Relaxed structures: Cs2CaMn2Te4

In Cs2CaMn2Te4, every Cs atom was replaced by K, Rb or Tl. Each began in the structure of Cs2CaMn2Te4, and the atoms and the lattice relaxed within its symmetry.

K2CaMn2Te4 (started in Cm), spin-polarized, relaxed in PBEsol (VASP):
{"group": "C2/m", "cell": {"a": 16.473, "b": 4.345, "c": 8.417, "beta": 110.39}, "sites": [["Ca", "2a", 0, 0, 0], ["K", "4i", 0.1239, 0, 0.5489], ["Mn", "4i", 0.1822, 0.5, 0.9787], ["Te", "4i", 0.0236, 0.5, 0.7566], ["Te", "4i", 0.2069, 0, 0.1851]]}

Rb2CaMn2Te4 (C2/m), spin-polarized, relaxed in PBEsol (VASP):
{"group": "C2/m", "cell": {"a": 16.617, "b": 4.387, "c": 8.605, "beta": 109.66}, "sites": [["Ca", "2c", 0, 0, 0.5], ["Mn", "4i", 0.1818, 0.5, 0.4784], ["Rb", "4i", 0.1256, 0, 0.0458], ["Te", "4i", 0.0253, 0.5, 0.264], ["Te", "4i", 0.2049, 0, 0.6766]]}

Tl2CaMn2Te4 (C2/m), spin-polarized, relaxed in PBEsol (VASP):
{"group": "C2/m", "cell": {"a": 16.277, "b": 4.273, "c": 8.297, "beta": 109.82}, "sites": [["Ca", "2a", 0, 0, 0], ["Mn", "4i", 0.1845, 0.5, 0.9816], ["Te", "4i", 0.0256, 0.5, 0.7496], ["Te", "4i", 0.2065, 0, 0.1909], ["Tl", "4i", 0.1219, 0, 0.5539]]}

Rb2CaMn2Te4 (C2/m), held on the lattice of Cs2CaMn2Te4, spin-polarized, relaxed in r2SCAN (VASP):
{"group": "C2/m", "cell": {"a": 17.231, "b": 4.564, "c": 9.014, "beta": 108.65}, "sites": [["Ca", "2a", 0, 0, 0], ["Mn", "4i", 0.1771, 0.5, 0.9769], ["Rb", "4i", 0.1232, 0, 0.5471], ["Te", "4i", 0.0244, 0.5, 0.77], ["Te", "4i", 0.2043, 0, 0.1694]]}

Rb2CaMn2Te4 (C2/m), held on the lattice of Cs2CaMn2Te4, spin-polarized, relaxed in PBEsol (VASP):
{"group": "C2/m", "cell": {"a": 16.752, "b": 4.425, "c": 8.869, "beta": 108.93}, "sites": [["Ca", "2a", 0, 0, 0], ["Mn", "4i", 0.1812, 0.5, 0.9781], ["Rb", "4i", 0.1245, 0, 0.5479], ["Te", "4i", 0.0265, 0.5, 0.769], ["Te", "4i", 0.204, 0, 0.1701]]}
